Relaxed structures: BeCdGeO4

In BeCdGeO4, one Ge atom in 5 was replaced by In, Pb or Bi. All runs used one cell of 35 atoms, in which the atoms and the lattice relaxed.

BeCdGeO4 (I-4), relaxed in r2SCAN (VASP):
{"group": "I-4", "cell": {"a": 4.827, "c": 7.259}, "sites": [["Be", "2c", 0, 0.5, 0.25], ["Cd", "2a", 0, 0, 0], ["Ge", "2b", 0, 0, 0.5], ["O", "8g", 0.158, 0.2611, 0.3675]]}

In substituting for Ge in BeCdGeO4 (I-4), 1 in 5, spin-polarized, relaxed in r2SCAN (VASP):
{"group": "I-4", "cell": {"a": 10.939, "c": 7.251}, "sites": [["Be", "2d", 0, 0.5, 0.75], ["Be", "8g", 0.1097, 0.2028, 0.2445], ["Cd", "2a", 0, 0, 0], ["Cd", "8g", 0.0921, 0.6892, 0.4879], ["Ge", "8g", 0.0986, 0.7032, 0.0083], ["In", "2b", 0, 0, 0.5], ["O", "8g", 0.0098, 0.3751, 0.8727], ["O", "8g", 0.0214, 0.8178, 0.1354], ["O", "8g", 0.0833, 0.8622, 0.6376], ["O", "8g", 0.0913, 0.3342, 0.3481], ["O", "8g", 0.2182, 0.7724, 0.8869]]}

In substituting for Ge in BeCdGeO4 (I-4), 1 in 5, spin-polarized, relaxed in PBEsol (VASP):
{"group": "I-4", "cell": {"a": 10.894, "c": 7.283}, "sites": [["Be", "2d", 0, 0.5, 0.75], ["Be", "8g", 0.1088, 0.2029, 0.244], ["Cd", "2a", 0, 0, 0], ["Cd", "8g", 0.0923, 0.6898, 0.4916], ["Ge", "8g", 0.0994, 0.7031, 0.0078], ["In", "2b", 0, 0, 0.5], ["O", "8g", 0.0105, 0.3744, 0.8716], ["O", "8g", 0.0223, 0.8185, 0.135], ["O", "8g", 0.0824, 0.8619, 0.6399], ["O", "8g", 0.0892, 0.3336, 0.3502], ["O", "8g", 0.2201, 0.7722, 0.886]]}

Pb substituting for Ge in BeCdGeO4 (I-4), 1 in 5, relaxed in r2SCAN (VASP):
{"group": "I-4", "cell": {"a": 10.914, "c": 7.317}, "sites": [["Be", "2d", 0, 0.5, 0.75], ["Be", "8g", 0.1068, 0.2039, 0.2392], ["Cd", "2a", 0, 0, 0], ["Cd", "8g", 0.0919, 0.6881, 0.5028], ["Ge", "8g", 0.1033, 0.7031, 0.0073], ["O", "8g", 0.005, 0.3741, 0.8696], ["O", "8g", 0.0239, 0.8164, 0.1324], ["O", "8g", 0.0779, 0.8629, 0.6537], ["O", "8g", 0.0878, 0.3292, 0.3565], ["O", "8g", 0.2234, 0.774, 0.8883], ["Pb", "2b", 0, 0, 0.5]]}

Pb substituting for Ge in BeCdGeO4 (I-4), 1 in 5, relaxed in PBEsol (VASP):
{"group": "I-4", "cell": {"a": 10.87, "c": 7.347}, "sites": [["Be", "2d", 0, 0.5, 0.75], ["Be", "8g", 0.1059, 0.2041, 0.2393], ["Cd", "2a", 0, 0, 0], ["Cd", "8g", 0.0924, 0.6886, 0.5055], ["Ge", "8g", 0.1038, 0.7029, 0.0065], ["O", "8g", 0.006, 0.3733, 0.8685], ["O", "8g", 0.0247, 0.8171, 0.1322], ["O", "8g", 0.0769, 0.8625, 0.6559], ["O", "8g", 0.086, 0.3288, 0.3587], ["O", "8g", 0.2248, 0.7737, 0.8866], ["Pb", "2b", 0, 0, 0.5]]}

Bi substituting for Ge in BeCdGeO4 (I-4), 1 in 5, spin-polarized, relaxed in r2SCAN (VASP):
{"group": "I-4", "cell": {"a": 10.922, "c": 7.355}, "sites": [["Be", "2d", 0, 0.5, 0.75], ["Be", "8g", 0.1078, 0.2048, 0.2366], ["Bi", "2b", 0, 0, 0.5], ["Cd", "2a", 0, 0, 0], ["Cd", "8g", 0.0906, 0.6866, 0.5047], ["Ge", "8g", 0.104, 0.7033, 0.0082], ["O", "8g", 0.0031, 0.3746, 0.8701], ["O", "8g", 0.0234, 0.8163, 0.1314], ["O", "8g", 0.0781, 0.8602, 0.6585], ["O", "8g", 0.0881, 0.3289, 0.3558], ["O", "8g", 0.2251, 0.7743, 0.892]]}

Bi substituting for Ge in BeCdGeO4 (I-4), 1 in 5, spin-polarized, relaxed in PBEsol (VASP):
{"group": "I-4", "cell": {"a": 10.881, "c": 7.378}, "sites": [["Be", "2d", 0, 0.5, 0.75], ["Be", "8g", 0.1068, 0.205, 0.237], ["Bi", "2b", 0, 0, 0.5], ["Cd", "2a", 0, 0, 0], ["Cd", "8g", 0.0911, 0.6871, 0.5072], ["Ge", "8g", 0.1044, 0.7033, 0.0074], ["O", "8g", 0.0042, 0.3737, 0.8689], ["O", "8g", 0.0243, 0.817, 0.1317], ["O", "8g", 0.0771, 0.86, 0.6599], ["O", "8g", 0.0864, 0.3286, 0.3579], ["O", "8g", 0.226, 0.2263, 0.11]]}
